Relaxed structures: Co3Pd

In Co3Pd, a fraction x of the Pd atoms was replaced by Cu. Every composition used one cell of 12 atoms with 3 of these sites, and the atoms and the lattice relaxed.

Co3Pd (Immm), spin-polarized, relaxed in r2SCAN (our DFT code):
{"group": "Immm", "cell": {"a": 3.653, "b": 3.657, "c": 7.198}, "sites": [["Co", "2a", 0, 0, 0], ["Co", "4j", 0, 0.5, 0.2501], ["Pd", "2c", 0, 0, 0.5]]}

Co3Pd (Immm), spin-polarized, relaxed in PBEsol (our DFT code):
{"group": "Immm", "cell": {"a": 3.607, "b": 3.609, "c": 7.128}, "sites": [["Co", "2a", 0, 0, 0], ["Co", "4j", 0, 0.5, 0.25], ["Pd", "2c", 0, 0, 0.5]]}

Co3Pd (Immm), spin-polarized, relaxed in GAM (VASP):
{"group": "Immm", "cell": {"a": 3.7, "b": 3.703, "c": 7.289}, "sites": [["Co", "2a", 0, 0, 0], ["Co", "4j", 0, 0.5, 0.2501], ["Pd", "2c", 0, 0, 0.5]]}

Co9CuPd2 (Immm), spin-polarized, relaxed in PBEsol (our DFT code):
{"group": "Immm", "cell": {"a": 3.574, "b": 7.077, "c": 10.707}, "sites": [["Co", "2a", 0, 0, 0], ["Co", "4h", 0, 0.2429, 0.5], ["Co", "4i", 0, 0, 0.3375], ["Co", "8l", 0, 0.2537, 0.1638], ["Cu", "2d", 0, 0.5, 0], ["Pd", "4j", 0, 0.5, 0.3328]]}

Co9CuPd2 (Immm), spin-polarized, relaxed in GAM (VASP):
{"group": "Immm", "cell": {"a": 3.666, "b": 7.241, "c": 10.991}, "sites": [["Co", "2a", 0, 0, 0], ["Co", "4h", 0, 0.2433, 0.5], ["Co", "4i", 0, 0, 0.3363], ["Co", "8l", 0, 0.2534, 0.1643], ["Cu", "2d", 0, 0.5, 0], ["Pd", "4j", 0, 0.5, 0.3336]]}

Co9Cu2Pd (Immm), spin-polarized, relaxed in PBEsol (our DFT code):
{"group": "Immm", "cell": {"a": 3.537, "b": 7.029, "c": 10.588}, "sites": [["Co", "2a", 0, 0, 0], ["Co", "4h", 0, 0.2568, 0.5], ["Co", "4i", 0, 0, 0.3292], ["Co", "8l", 0, 0.2466, 0.169], ["Cu", "4j", 0, 0.5, 0.3336], ["Pd", "2d", 0, 0.5, 0]]}

Co3Cu (Immm), spin-polarized, relaxed in r2SCAN (our DFT code):
{"group": "Immm", "cell": {"a": 3.526, "b": 3.54, "c": 7.066}, "sites": [["Co", "2a", 0, 0, 0], ["Co", "4j", 0, 0.5, 0.2501], ["Cu", "2c", 0, 0, 0.5]]}

Co3Cu (Immm), spin-polarized, relaxed in PBEsol (our DFT code):
{"group": "Immm", "cell": {"a": 3.493, "b": 3.498, "c": 6.97}, "sites": [["Co", "2a", 0, 0, 0], ["Co", "4j", 0, 0.5, 0.2501], ["Cu", "2c", 0, 0, 0.5]]}
